Relaxed structures from a DFT study of interstitial C in SrTiO3 (Pm-3m)

They can include metastable forms and reference structures, such as a clean host or a free molecule. Learned potentials proposed many of the starting structures, and made any amorphous part.

A periodic cell (1 C, 78 O, 26 Sr and 26 Ti atoms), relaxed in r2SCAN:
131
Lattice="11.72 3.9067 0 0 11.72 -3.9067 3.9067 0 11.72" pbc="T T T"
O 1.932 7.796 -1.985
O 3.929 9.659 -1.996
Ti 9.744 9.82 -1.966
O 5.856 11.687 -1.971
O 7.781 13.603 -1.997
Ti 9.758 13.735 -1.952
O 5.895 7.792 -1.937
O 7.819 9.744 -1.896
Ti 1.96 9.824 -1.947
Ti 5.839 9.779 -1.949
O 2.145 11.652 -1.907
O 9.775 11.708 -1.916
O 11.716 13.733 -1.907
Sr 11.715 7.948 -0.204
O 1.917 1.944 0.043
O 5.814 1.979 0.008
Sr 3.93 3.936 -0.029
Sr 7.796 3.907 0.005
O 5.915 5.839 0.008
O 1.887 5.893 0.005
O 9.781 5.914 0.039
Sr 3.9 7.831 -0.016
Sr 7.796 7.845 -0.028
O 1.98 9.703 0.016
O 9.824 9.744 0.007
O 5.814 9.78 0.009
Sr 3.922 11.704 0.013
Sr 7.824 11.735 -0.013
Sr 11.719 11.734 -0.006
O 9.726 13.676 0.015
O 9.575 3.842 1.927
O 2.291 3.972 1.94
O 3.924 6.067 1.897
O 11.729 6.701 1.914
O 6.003 7.84 1.946
O 7.794 9.987 1.913
O 2.017 11.726 1.902
O 9.886 11.725 1.949
O 3.942 1.848 2.03
Ti 2.061 2.012 1.964
Ti 5.875 1.956 1.958
O 5.765 3.905 1.98
C 11.711 5.45 1.951
O 7.764 5.744 2.046
Ti 1.951 5.829 1.954
Ti 5.823 5.872 1.955
Ti 9.641 5.923 1.959
O 1.83 7.815 2.015
O 9.426 7.878 1.996
O 11.718 9.598 2.015
Ti 1.967 9.727 1.965
O 3.9 9.674 2.008
Ti 9.758 9.741 1.962
Ti 5.889 9.764 1.956
O 5.726 11.737 1.984
O 7.809 13.593 2.013
Ti 9.764 13.639 1.967
O 11.716 13.758 1.95
O 5.925 1.935 3.917
O 1.813 2.011 3.892
Sr 3.932 3.922 3.936
Sr 7.806 3.89 3.916
O 2.006 5.829 3.925
O 5.769 5.883 3.916
O 9.916 5.859 3.885
Sr 3.9 7.815 3.912
Sr 7.78 7.834 3.942
O 5.908 9.759 3.918
O 9.727 9.799 3.924
Sr 3.902 11.706 3.899
Sr 7.807 11.718 3.92
Sr 11.71 11.719 3.911
O 9.78 13.655 3.923
O 13.632 13.729 3.919
Sr 11.725 3.802 4.025
Sr 11.715 7.92 4.091
O 3.889 2.039 5.785
O 7.824 5.905 5.752
O 3.906 9.795 5.823
O 11.716 9.827 5.827
O 13.713 11.721 5.822
Ti 5.854 1.935 5.858
O 5.915 3.907 5.852
O 9.707 3.909 5.87
O 3.909 5.82 5.948
Ti 9.771 5.848 5.865
Ti 13.669 5.848 5.862
Ti 5.869 5.855 5.857
O 5.828 7.811 5.882
O 9.805 7.816 5.855
O 13.613 7.82 5.913
O 7.81 9.733 5.918
Ti 5.859 9.762 5.862
Ti 9.755 9.785 5.882
Ti 13.686 9.779 5.874
O 5.881 11.721 5.866
O 9.721 11.726 5.9
O 11.713 13.636 5.903
Ti 9.752 13.68 5.869
Ti 13.654 13.667 5.86
O 11.718 5.812 5.964
Sr 3.895 11.61 7.704
O 5.81 1.971 7.821
Sr 3.906 3.911 7.798
Sr 7.812 3.903 7.817
Sr 11.714 3.897 7.829
O 5.958 5.835 7.807
O 13.735 5.808 7.819
O 9.692 5.87 7.815
Sr 3.907 7.82 7.827
Sr 7.816 7.817 7.82
Sr 11.719 7.821 7.839
O 9.815 9.741 7.82
O 5.811 9.774 7.816
O 13.607 9.808 7.817
Sr 7.809 11.723 7.828
Sr 11.713 11.728 7.824
O 13.716 13.615 7.813
O 3.908 5.855 9.689
Ti 5.869 5.911 9.749
O 11.732 5.854 9.737
O 13.691 7.804 9.732
O 3.905 1.926 9.8
Ti 5.85 1.965 9.764
O 7.797 1.979 9.767
O 5.844 3.903 9.792
O 9.785 3.904 9.752
O 13.652 3.902 9.834
O 7.817 5.85 9.839
Ti 9.769 5.875 9.767
Ti 13.678 5.869 9.759

A periodic cell (1 C, 78 O, 26 Sr and 26 Ti atoms, charge -2), relaxed in r2SCAN:
131
Lattice="11.72 3.9067 0 0 11.72 -3.9067 3.9067 0 11.72" pbc="T T T"
O 7.794 13.562 -2.051
O 3.939 9.618 -2.048
Ti 1.956 9.826 -1.951
Ti 9.755 9.821 -1.964
O 2.2 11.657 -1.972
O 9.844 11.72 -1.964
Ti 9.747 13.735 -1.953
O 1.886 7.809 -1.928
Ti 5.847 9.781 -1.949
O 5.815 11.69 -1.903
O 11.73 13.781 -1.859
O 7.83 9.812 -1.835
Sr 11.723 7.933 -0.173
O 5.76 1.927 0.005
O 2.071 2.022 -0.011
Sr 3.921 3.935 -0.001
Sr 7.806 3.918 0.011
O 1.848 5.857 -0.006
O 5.977 5.901 0.006
O 9.664 5.886 -0.012
Sr 3.907 7.834 -0.002
Sr 7.82 7.836 -0.013
O 5.762 9.727 0.011
O 2.051 9.773 0.012
O 9.897 9.807 0
Sr 3.909 11.728 0.012
Sr 7.822 11.748 -0.014
Sr 11.725 11.748 0.002
O 9.683 13.641 0.017
O 5.815 3.909 1.923
C 11.726 5.333 1.888
O 3.935 6.037 1.852
O 11.734 6.704 1.909
O 9.485 7.89 1.939
O 7.802 9.965 1.852
O 5.765 11.746 1.919
O 11.728 13.731 1.89
Ti 1.939 1.975 1.957
Ti 5.83 1.959 1.964
O 9.546 3.852 1.985
O 2.246 3.979 1.978
Ti 1.99 5.82 1.955
Ti 5.896 5.878 1.952
Ti 9.795 5.878 1.95
O 1.873 7.831 1.956
O 5.984 7.851 2.004
Ti 1.973 9.734 1.962
Ti 9.781 9.726 1.957
Ti 5.9 9.774 1.958
O 9.861 11.743 2.006
Ti 9.777 13.646 1.964
O 3.945 1.899 2.087
O 7.781 5.789 2.086
O 3.91 9.713 2.07
O 11.728 9.657 2.063
O 7.822 13.632 2.07
O 1.85 1.994 3.932
O 5.989 1.999 3.918
Sr 3.923 3.901 3.916
Sr 7.808 3.913 3.919
O 5.732 5.836 3.916
O 2.062 5.893 3.924
O 9.886 5.948 3.933
Sr 3.921 7.807 3.902
Sr 7.832 7.809 3.919
O 5.977 9.821 3.909
O 9.678 9.762 3.926
Sr 3.911 11.724 3.903
Sr 7.827 11.718 3.915
Sr 11.73 11.715 3.899
O 9.873 13.726 3.921
O 13.576 13.677 3.914
Sr 11.724 3.862 4.009
Sr 11.735 7.894 4.052
O 7.819 5.892 5.746
O 3.921 9.758 5.748
O 3.912 2.027 5.759
O 9.743 3.922 5.833
Ti 9.774 5.855 5.845
O 5.865 7.821 5.81
O 11.726 9.817 5.778
O 9.77 11.739 5.844
O 2.003 0.016 5.872
Ti 5.862 1.947 5.878
O 5.899 3.921 5.903
Ti 5.875 5.866 5.86
Ti 13.686 5.856 5.859
O 9.796 7.84 5.929
O 13.652 7.844 5.884
Ti 5.869 9.768 5.857
Ti 9.773 9.785 5.876
Ti 13.694 9.781 5.872
O 5.859 11.724 5.891
O 13.693 11.735 5.87
Ti 9.76 13.69 5.863
Ti 13.667 13.674 5.854
O 3.914 5.862 5.999
O 11.725 5.863 5.996
O 7.824 9.777 5.968
O 11.727 13.691 5.961
Sr 3.913 11.62 7.682
O 5.765 1.926 7.81
Sr 3.912 3.899 7.811
Sr 7.816 3.913 7.815
Sr 11.733 3.91 7.814
O 9.648 5.828 7.825
O 5.996 5.913 7.806
O 13.793 5.873 7.816
Sr 3.914 7.826 7.829
Sr 7.825 7.819 7.806
Sr 11.739 7.818 7.831
O 5.773 9.722 7.806
O 9.879 9.816 7.827
O 13.559 9.788 7.818
Sr 7.821 11.738 7.821
Sr 11.72 11.738 7.811
O 13.782 13.673 7.809
O 3.917 5.815 9.633
O 7.82 1.943 9.66
O 5.902 3.92 9.717
O 11.732 5.806 9.653
O 9.866 7.802 9.735
Ti 5.868 1.978 9.789
O 9.746 3.912 9.812
O 13.713 3.906 9.759
Ti 5.87 5.912 9.755
Ti 9.78 5.88 9.755
Ti 13.677 5.876 9.777
O 13.648 7.822 9.761
O 3.92 1.992 9.862
O 7.824 5.917 9.883

A periodic cell (78 O, 26 Sr and 26 Ti atoms), relaxed in r2SCAN:
130
Lattice="11.72 3.9067 0 0 11.72 -3.9067 3.9067 0 11.72" pbc="T T T"
O 3.904 9.779 -2.067
O 7.815 13.684 -2.062
Ti 1.948 9.762 -1.958
Ti 5.86 9.767 -1.96
Ti 9.764 9.76 -1.959
O 1.945 11.722 -1.989
O 9.761 11.719 -1.986
Ti 9.765 13.67 -1.959
O 1.959 7.814 -1.924
O 5.869 11.721 -1.92
O 7.812 9.762 -1.845
O 11.719 13.665 -1.841
O 2.067 1.987 -0.003
Sr 3.906 3.903 -0.002
Sr 7.811 3.905 -0.002
O 1.842 5.83 -0.003
O 9.65 5.832 -0.003
O 5.973 5.894 -0.003
Sr 3.905 7.816 -0.004
Sr 7.814 7.816 -0.003
Sr 11.717 7.814 -0.004
O 5.748 9.732 -0.003
O 2.066 9.796 0
O 9.875 9.796 -0.005
Sr 3.908 11.715 -0.004
Sr 7.815 11.718 -0.004
Sr 11.72 11.718 -0.004
O 9.659 13.643 -0.002
O 3.905 5.869 1.838
O 11.719 5.872 1.834
O 7.813 9.776 1.838
O 11.719 13.69 1.842
Ti 1.953 1.949 1.95
Ti 5.862 1.951 1.949
O 5.848 3.906 1.916
Ti 1.952 5.858 1.95
Ti 9.766 5.859 1.95
O 1.939 7.815 1.921
O 9.753 7.814 1.921
Ti 5.863 9.765 1.949
O 5.842 11.718 1.915
Ti 9.77 13.673 1.949
O 1.963 3.908 1.98
O 9.775 3.907 1.982
Ti 5.861 5.861 1.951
O 5.87 7.811 1.987
Ti 1.957 9.764 1.95
Ti 9.771 9.767 1.951
O 9.78 11.72 1.981
O 3.906 1.943 2.065
O 7.811 5.85 2.066
O 3.907 9.752 2.062
O 11.719 9.751 2.065
O 7.811 13.655 2.058
O 1.839 1.924 3.902
O 5.97 1.989 3.904
Sr 3.906 3.907 3.901
Sr 7.814 3.907 3.902
Sr 11.72 3.904 3.904
O 5.746 5.825 3.903
O 2.066 5.891 3.903
O 9.881 5.891 3.903
Sr 3.909 7.81 3.906
Sr 7.812 7.813 3.905
Sr 11.723 7.811 3.906
O 9.651 9.734 3.904
O 5.972 9.801 3.903
Sr 3.908 11.715 3.904
Sr 7.816 11.718 3.904
Sr 11.721 11.716 3.907
O 13.562 13.646 3.903
O 9.875 13.706 3.902
O 3.907 1.971 5.745
O 7.812 5.878 5.744
O 3.906 9.771 5.744
O 11.721 9.775 5.745
O 9.745 3.907 5.825
O 5.848 7.814 5.824
O 13.66 7.814 5.824
O 9.762 11.719 5.824
O 1.971 0.002 5.888
Ti 5.864 1.948 5.855
O 5.877 3.906 5.893
Ti 5.86 5.856 5.855
Ti 9.766 5.856 5.858
Ti 13.677 5.854 5.855
O 9.778 7.814 5.89
Ti 5.86 9.764 5.856
Ti 9.769 9.763 5.856
Ti 13.675 9.76 5.856
O 5.861 11.72 5.89
O 13.68 11.721 5.888
Ti 9.763 13.673 5.857
Ti 13.674 13.671 5.855
O 3.907 5.847 5.968
O 11.719 5.845 5.974
O 7.812 9.761 5.972
O 11.719 13.674 5.966
O 5.75 1.92 7.811
Sr 3.91 3.9 7.811
Sr 7.812 3.902 7.813
Sr 11.721 3.907 7.81
O 9.654 5.829 7.81
O 5.969 5.894 7.811
O 13.786 5.891 7.811
Sr 3.905 7.808 7.807
Sr 7.814 7.811 7.811
Sr 11.719 7.806 7.809
O 5.744 9.734 7.811
O 13.564 9.737 7.81
O 9.879 9.8 7.811
Sr 3.906 11.718 7.808
Sr 7.811 11.717 7.809
Sr 11.722 11.72 7.807
O 13.787 13.704 7.811
O 7.813 1.952 9.654
O 5.862 3.909 9.734
O 13.673 3.908 9.733
O 3.907 5.864 9.653
O 11.72 5.859 9.653
O 9.761 7.815 9.73
Ti 5.859 1.95 9.766
O 9.767 3.906 9.8
Ti 5.858 5.857 9.763
Ti 9.762 5.86 9.765
Ti 13.672 5.857 9.763
O 13.672 7.814 9.795
O 3.907 1.956 9.881
O 7.813 5.859 9.88
O 9.656 1.915 11.719

A periodic cell (1 C, 78 O, 26 Sr and 26 Ti atoms, charge -1, atomic moments summing to 0.7 μB), relaxed in r2SCAN:
131
Lattice="11.72 3.9067 0 0 11.72 -3.9067 3.9067 0 11.72" pbc="T T T"
O 1.913 7.79 -1.989
O 3.932 9.625 -2.014
Ti 5.839 9.769 -1.952
Ti 9.748 9.811 -1.965
O 5.832 11.678 -1.977
O 7.778 13.567 -2.023
Ti 9.745 13.728 -1.958
O 5.912 7.785 -1.929
Ti 1.956 9.817 -1.948
O 7.822 9.76 -1.878
O 2.18 11.645 -1.915
O 9.799 11.704 -1.91
O 11.717 13.75 -1.896
Sr 11.722 7.922 -0.175
O 2.009 1.96 0.011
O 5.789 1.977 0.002
Sr 3.923 3.925 -0.018
Sr 7.797 3.908 0.003
O 5.932 5.831 0.005
O 1.876 5.9 0
O 9.705 5.928 0.009
Sr 3.91 7.822 -0.009
Sr 7.81 7.83 -0.019
O 2.003 9.701 0.012
O 9.843 9.742 0
O 5.791 9.784 0.006
Sr 3.918 11.715 0.009
Sr 7.822 11.734 -0.018
Sr 11.72 11.733 -0.008
O 9.704 13.683 0.011
O 9.544 3.838 1.922
O 2.255 3.968 1.929
C 11.718 5.342 1.908
O 3.929 6.043 1.885
O 11.718 6.678 1.923
O 5.992 7.843 1.94
O 7.794 9.976 1.89
O 2.016 11.727 1.899
O 9.875 11.73 1.942
O 11.718 13.747 1.923
O 3.939 1.871 2.042
Ti 1.986 1.985 1.959
Ti 5.844 1.951 1.958
O 5.793 3.9 1.98
Ti 1.971 5.817 1.952
O 7.773 5.769 2.05
Ti 5.868 5.87 1.952
Ti 9.732 5.891 1.954
O 1.849 7.819 2.013
O 9.458 7.88 1.988
O 11.72 9.628 2.027
Ti 1.967 9.724 1.96
O 3.901 9.682 2.028
Ti 9.766 9.725 1.957
Ti 5.891 9.766 1.952
O 5.732 11.739 1.986
O 7.809 13.596 2.031
Ti 9.767 13.634 1.96
O 5.941 1.926 3.916
O 1.861 2.025 3.912
Sr 3.922 3.904 3.913
Sr 7.808 3.898 3.905
O 2.023 5.824 3.922
O 5.761 5.883 3.915
O 9.859 5.873 3.912
Sr 3.905 7.803 3.904
Sr 7.802 7.806 3.929
O 5.933 9.752 3.91
O 9.708 9.802 3.921
Sr 3.9 11.708 3.896
Sr 7.811 11.713 3.916
Sr 11.714 11.711 3.901
O 9.819 13.651 3.917
O 13.607 13.73 3.914
Sr 11.72 3.836 4.012
Sr 11.719 7.89 4.06
O 3.897 2.041 5.781
O 5.917 3.909 5.841
O 7.815 5.905 5.767
O 3.909 9.781 5.784
O 11.717 9.828 5.804
O 5.877 11.715 5.849
O 13.712 11.72 5.809
Ti 5.856 1.937 5.865
O 9.711 3.912 5.878
Ti 5.867 5.85 5.857
Ti 9.764 5.846 5.854
Ti 13.677 5.846 5.858
O 5.828 7.807 5.878
O 9.806 7.823 5.864
O 13.612 7.825 5.928
O 7.813 9.732 5.932
Ti 5.861 9.754 5.856
Ti 9.759 9.776 5.875
Ti 13.684 9.771 5.87
O 9.725 11.723 5.901
O 11.716 13.637 5.921
Ti 9.753 13.676 5.862
Ti 13.656 13.662 5.852
O 3.907 5.817 5.961
O 11.716 5.818 5.959
Sr 3.899 11.615 7.689
O 5.789 1.974 7.816
Sr 3.906 3.9 7.803
Sr 7.81 3.898 7.813
Sr 11.718 3.899 7.82
O 5.963 5.836 7.807
O 13.753 5.804 7.817
O 9.676 5.874 7.819
Sr 3.905 7.818 7.823
Sr 7.812 7.813 7.811
Sr 11.72 7.817 7.834
O 9.837 9.738 7.82
O 5.797 9.767 7.809
O 13.592 9.826 7.814
Sr 7.806 11.723 7.828
Sr 11.707 11.726 7.817
O 13.74 13.606 7.807
O 7.808 1.966 9.712
O 9.778 3.898 9.747
O 3.91 5.836 9.67
O 11.728 5.839 9.694
O 13.682 7.803 9.713
O 3.908 1.934 9.827
Ti 5.857 1.963 9.776
O 5.856 3.902 9.779
O 13.661 3.896 9.826
Ti 5.865 5.9 9.752
O 7.818 5.863 9.849
Ti 9.771 5.869 9.762
Ti 13.672 5.866 9.767

A periodic cell (1 C, 78 O, 26 Sr and 26 Ti atoms, charge +1, atomic moments summing to 0.8 μB), relaxed in r2SCAN:
131
Lattice="11.72 3.9067 0 0 11.72 -3.9067 3.9067 0 11.72" pbc="T T T"
O 1.96 7.801 -1.984
O 3.925 9.718 -1.991
Ti 1.966 9.809 -1.953
Ti 5.852 9.778 -1.958
Ti 9.744 9.807 -1.976
O 5.904 11.693 -1.975
O 7.804 13.661 -2.001
Ti 9.786 13.717 -1.956
O 5.867 7.794 -1.946
O 7.819 9.724 -1.909
O 2.075 11.677 -1.909
O 9.749 11.712 -1.919
O 11.719 13.699 -1.913
Sr 11.711 7.946 -0.236
Sr 3.93 3.938 -0.058
Sr 7.781 7.849 -0.05
O 5.82 1.972 0.005
Sr 7.795 3.887 -0.026
O 5.908 5.832 0.004
O 1.886 5.876 0
Sr 3.893 7.827 -0.027
O 1.977 9.703 0.01
O 9.82 9.73 0.004
O 5.823 9.771 0.003
Sr 3.933 11.676 0.026
Sr 7.83 11.718 -0.007
Sr 11.719 11.722 -0.01
O 9.73 13.672 0.009
O 1.934 1.93 0.058
O 9.756 5.896 0.05
O 2.306 3.936 1.941
O 9.649 3.864 1.918
Ti 1.92 5.822 1.95
Ti 5.763 5.866 1.947
O 3.905 6.055 1.892
O 11.741 6.756 1.898
O 6.005 7.819 1.942
O 7.799 9.949 1.915
O 2.016 11.714 1.901
O 9.884 11.704 1.942
O 11.716 13.743 1.944
O 3.975 1.803 2.034
Ti 2.184 1.989 1.964
Ti 5.931 1.956 1.953
O 5.731 3.894 1.976
C 11.709 5.553 1.963
Ti 9.519 5.89 1.961
O 1.823 7.796 2.005
O 9.426 7.831 1.99
O 11.717 9.569 2.005
Ti 1.96 9.721 1.963
O 3.901 9.66 1.992
Ti 9.746 9.732 1.957
Ti 5.878 9.751 1.955
O 5.739 11.721 1.98
O 7.813 13.583 2.009
Ti 9.766 13.631 1.965
O 7.731 5.699 2.058
O 5.938 1.929 3.913
O 1.824 1.998 3.873
Sr 7.806 3.862 3.944
O 1.998 5.814 3.918
O 9.915 5.838 3.862
O 5.761 5.876 3.912
Sr 3.89 7.811 3.915
O 5.9 9.748 3.911
O 9.738 9.779 3.916
Sr 3.903 11.698 3.899
Sr 7.805 11.708 3.915
Sr 11.707 11.713 3.914
O 9.782 13.644 3.917
O 13.641 13.713 3.913
Sr 11.73 3.799 4.012
Sr 3.937 3.925 3.961
Sr 7.767 7.842 3.953
Sr 11.713 7.912 4.109
O 7.825 5.893 5.743
O 3.893 2.02 5.783
O 9.803 7.804 5.846
O 3.906 9.793 5.826
O 11.717 9.814 5.832
O 13.713 11.714 5.818
Ti 5.855 1.925 5.856
O 5.917 3.897 5.854
O 9.71 3.897 5.866
O 3.909 5.811 5.942
Ti 9.77 5.838 5.862
O 11.721 5.804 5.941
Ti 13.671 5.837 5.861
Ti 5.87 5.85 5.851
O 5.827 7.805 5.881
O 13.62 7.809 5.908
O 7.81 9.728 5.902
Ti 5.855 9.756 5.858
Ti 9.755 9.773 5.875
Ti 13.689 9.771 5.871
O 5.881 11.715 5.864
O 9.721 11.717 5.889
O 11.715 13.629 5.899
Ti 9.754 13.67 5.862
Ti 13.656 13.659 5.856
Sr 3.898 11.613 7.713
O 5.81 1.958 7.824
Sr 3.909 3.9 7.791
Sr 7.811 3.892 7.813
Sr 11.715 3.888 7.821
O 5.953 5.834 7.803
O 13.734 5.801 7.816
O 9.698 5.863 7.804
Sr 3.912 7.809 7.817
Sr 7.819 7.814 7.813
Sr 11.721 7.812 7.832
O 9.803 9.738 7.815
O 5.816 9.773 7.813
O 13.612 9.803 7.815
Sr 7.824 11.696 7.804
Sr 11.72 11.716 7.809
O 13.716 13.614 7.809
O 9.791 3.899 9.745
O 3.908 5.873 9.69
Ti 5.874 5.898 9.739
O 11.729 5.863 9.733
O 13.701 7.8 9.726
O 3.904 1.919 9.816
Ti 5.852 1.95 9.763
O 7.799 1.977 9.766
O 5.838 3.898 9.784
O 13.648 3.897 9.825
O 7.817 5.838 9.826
Ti 9.77 5.868 9.758
Ti 13.678 5.858 9.758

A periodic cell (1 C, 78 O, 26 Sr and 26 Ti atoms, charge +3, atomic moments summing to 0.7 μB), relaxed in r2SCAN:
131
Lattice="11.72 3.9067 0 0 11.72 -3.9067 3.9067 0 11.72" pbc="T T T"
O 3.883 9.74 -2.1
O 2.011 11.74 -2.051
Ti 5.875 9.765 -1.969
O 9.832 11.72 -1.991
O 7.844 13.636 -2.005
O 1.867 7.86 -1.915
Ti 9.759 9.76 -1.929
Ti 9.806 13.685 -1.915
Ti 1.983 9.816 -1.81
O 7.807 9.816 -1.841
O 5.858 11.747 -1.811
O 11.735 13.757 -1.845
O 5.883 1.999 0.017
O 2.033 2.095 0.01
Sr 7.795 3.929 0.035
Sr 3.928 3.959 0.043
O 1.846 5.781 -0.013
O 9.694 5.815 0.017
O 5.904 5.928 0.006
Sr 3.884 7.782 0.019
Sr 7.816 7.785 -0.009
Sr 11.68 7.821 0.027
O 5.691 9.657 -0.017
O 9.866 9.818 0.013
O 2.08 9.882 0.007
Sr 7.839 11.738 -0.005
Sr 11.689 11.717 0.032
Sr 3.922 11.77 0.027
O 9.67 13.631 0.019
Sr 11.591 3.973 0.089
O 7.787 9.695 1.776
O 5.903 11.717 1.795
O 11.705 13.614 1.828
Ti 1.951 1.95 1.948
O 5.927 3.926 1.893
Ti 1.893 5.834 1.949
O 3.887 5.81 1.895
O 11.718 5.821 1.903
O 1.987 7.819 1.863
O 9.806 7.82 1.936
Ti 5.839 9.757 1.853
O 3.935 2.024 2.045
Ti 5.939 2.03 2.048
O 1.883 3.92 2.036
O 9.715 3.917 2.015
Ti 5.841 5.865 1.989
O 7.801 5.925 2.026
Ti 9.752 5.88 1.97
Ti 1.932 9.771 2.025
Ti 9.71 9.79 1.962
O 9.689 11.72 2.02
Ti 9.781 13.704 1.968
O 5.782 7.815 2.073
O 3.895 9.822 2.103
O 11.684 9.821 2.07
Sr 3.777 7.68 3.791
Sr 7.866 7.739 3.829
O 6.069 9.935 3.834
O 1.888 1.89 3.919
Sr 3.881 3.878 3.909
Sr 7.861 3.916 3.916
Sr 11.699 3.944 3.95
O 5.77 5.69 3.922
O 1.98 5.921 3.914
O 9.816 5.924 3.925
Sr 11.729 7.794 3.889
Sr 11.692 11.726 3.905
Sr 3.819 11.754 3.879
Sr 7.87 11.791 3.907
O 13.486 13.605 3.896
O 9.856 13.726 3.92
O 5.956 2.105 3.953
O 9.525 9.748 3.96
Ti 5.62 9.475 5.497
O 5.945 7.737 5.625
O 3.831 9.592 5.567
O 3.894 1.889 5.82
O 9.829 3.922 5.831
O 7.787 5.741 5.803
O 13.719 7.82 5.814
O 11.668 9.66 5.757
O 9.803 11.727 5.843
Ti 5.879 1.903 5.919
O 13.581 3.915 5.942
Ti 5.879 5.737 5.876
O 3.88 5.929 5.933
Ti 9.761 5.901 5.887
Ti 13.676 5.872 5.854
O 11.687 5.982 5.932
O 9.537 7.87 5.932
Ti 9.871 9.793 5.879
Ti 13.718 9.763 5.867
O 13.535 11.702 5.935
Ti 9.757 13.708 5.882
Ti 13.584 13.666 5.881
O 11.707 13.762 5.947
O 7.799 2.023 5.989
O 5.76 3.876 6.066
O 5.746 11.547 6.23
O 7.447 10.056 6.339
C 6.396 10.685 7.058
O 5.623 9.775 7.7
Sr 3.864 3.891 7.843
Sr 7.855 3.927 7.824
Sr 11.695 3.945 7.827
O 9.679 5.837 7.817
O 13.724 5.914 7.832
O 5.907 6.009 7.801
Sr 11.744 7.801 7.842
O 13.571 9.715 7.82
O 9.858 9.861 7.823
O 13.79 13.711 7.808
O 5.787 1.703 7.878
Sr 3.83 7.77 7.852
Sr 7.825 7.803 7.851
Sr 11.757 11.751 7.869
Sr 8.156 11.977 8.05
O 5.923 3.9 9.615
O 7.801 1.857 9.745
O 13.752 3.883 9.724
O 3.9 5.789 9.678
O 11.713 5.781 9.715
O 9.821 7.825 9.694
Ti 5.866 2.072 9.804
O 9.659 3.923 9.8
Ti 5.839 5.922 9.76
Ti 9.756 5.876 9.792
Ti 13.667 5.857 9.774
O 7.787 5.95 9.841
O 13.614 7.802 9.831
O 3.925 1.972 9.861

A periodic cell (78 O, 26 Sr and 26 Ti atoms), relaxed in r2SCAN:
130
Lattice="11.72 3.9067 0 0 11.72 -3.9067 3.9067 0 11.72" pbc="T T T"
Sr 11.717 15.62 -3.905
O 3.904 9.708 -2.04
Ti 1.956 9.76 -1.957
Ti 5.865 9.764 -1.963
Ti 9.768 9.762 -1.958
O 2.005 11.714 -2.029
O 9.818 11.713 -2.02
O 7.808 13.612 -2.039
O 1.894 7.808 -1.885
O 7.81 9.817 -1.868
O 5.801 11.714 -1.886
Ti 9.772 13.673 -1.95
O 11.716 13.726 -1.876
O 2.028 2.023 -0.004
Sr 3.902 3.904 0.003
Sr 7.815 3.907 0.002
O 1.867 5.788 -0.005
O 9.69 5.796 -0.004
O 5.937 5.928 -0.004
Sr 3.904 7.811 -0.003
Sr 7.814 7.81 -0.004
Sr 11.718 7.809 -0.003
O 5.774 9.693 -0.002
O 2.031 9.834 -0.005
O 9.852 9.822 -0.001
Sr 3.911 11.713 -0.005
Sr 7.819 11.716 -0.002
Sr 11.722 11.72 -0.004
O 9.681 13.606 -0.008
O 5.911 3.903 1.874
O 3.902 5.801 1.867
O 11.718 5.797 1.873
O 2.01 7.811 1.881
O 9.825 7.807 1.889
O 7.812 9.7 1.868
Ti 5.862 9.76 1.947
O 5.921 11.718 1.872
O 11.715 13.604 1.868
Ti 1.957 1.948 1.953
Ti 5.867 1.949 1.958
O 3.904 2.002 2.024
O 1.894 3.903 2.019
O 9.704 3.901 2.008
Ti 1.947 5.856 1.952
Ti 5.855 5.857 1.956
O 7.808 5.911 2.026
Ti 9.767 5.861 1.953
O 5.797 7.813 2.026
Ti 1.955 9.763 1.956
O 3.905 9.826 2.029
Ti 9.763 9.769 1.954
O 11.717 9.825 2.034
O 9.698 11.715 2.008
Ti 9.774 13.681 1.958
O 1.873 1.88 3.901
O 5.932 2.02 3.901
Sr 3.909 3.896 3.904
Sr 7.82 3.904 3.905
Sr 11.72 3.903 3.905
O 5.771 5.785 3.901
O 2.033 5.92 3.902
O 9.836 5.914 3.903
Sr 3.907 7.809 3.91
Sr 7.813 7.807 3.904
Sr 11.722 7.808 3.9
O 9.678 9.696 3.907
O 5.942 9.838 3.904
Sr 3.907 11.709 3.911
Sr 7.814 11.717 3.907
Sr 11.719 11.719 3.911
O 13.592 13.606 3.899
O 9.837 13.733 3.898
O 3.9 1.881 5.78
O 9.825 3.902 5.791
O 7.804 5.789 5.775
O 5.918 7.811 5.777
O 13.733 7.809 5.79
O 3.905 9.702 5.773
O 11.714 9.696 5.771
O 9.825 11.714 5.787
Ti 5.868 1.94 5.864
O 7.806 2.016 5.929
O 5.788 3.902 5.926
O 13.603 3.904 5.918
Ti 5.871 5.847 5.859
O 3.9 5.92 5.941
Ti 9.775 5.864 5.862
O 11.711 5.922 5.931
Ti 13.684 5.854 5.855
O 9.694 7.809 5.922
Ti 5.862 9.758 5.857
O 7.809 9.826 5.943
Ti 9.773 9.769 5.855
Ti 13.684 9.76 5.858
O 5.796 11.718 5.935
O 13.605 11.715 5.917
Ti 9.761 13.674 5.867
O 11.716 13.733 5.931
Ti 13.672 13.668 5.862
O 5.779 1.878 7.808
Sr 3.91 3.899 7.813
Sr 7.815 3.905 7.816
Sr 11.722 3.906 7.816
O 9.685 5.79 7.81
O 5.939 5.928 7.808
O 13.746 5.918 7.808
Sr 3.908 7.81 7.811
Sr 7.815 7.813 7.808
Sr 11.724 7.811 7.809
O 5.773 9.689 7.811
O 13.585 9.701 7.81
O 9.854 9.83 7.812
Sr 7.814 11.715 7.812
Sr 11.724 11.719 7.808
O 9.684 13.597 7.806
O 13.749 13.73 7.805
O 7.811 1.89 9.683
O 5.918 3.903 9.689
O 13.733 3.902 9.701
O 3.905 5.8 9.676
O 11.719 5.797 9.685
O 9.822 7.808 9.691
Ti 5.857 1.944 9.771
O 3.907 2.011 9.839
O 9.705 3.901 9.831
Ti 5.86 5.855 9.766
O 7.812 5.913 9.843
Ti 9.765 5.861 9.772
Ti 13.673 5.856 9.765
O 13.613 7.809 9.822
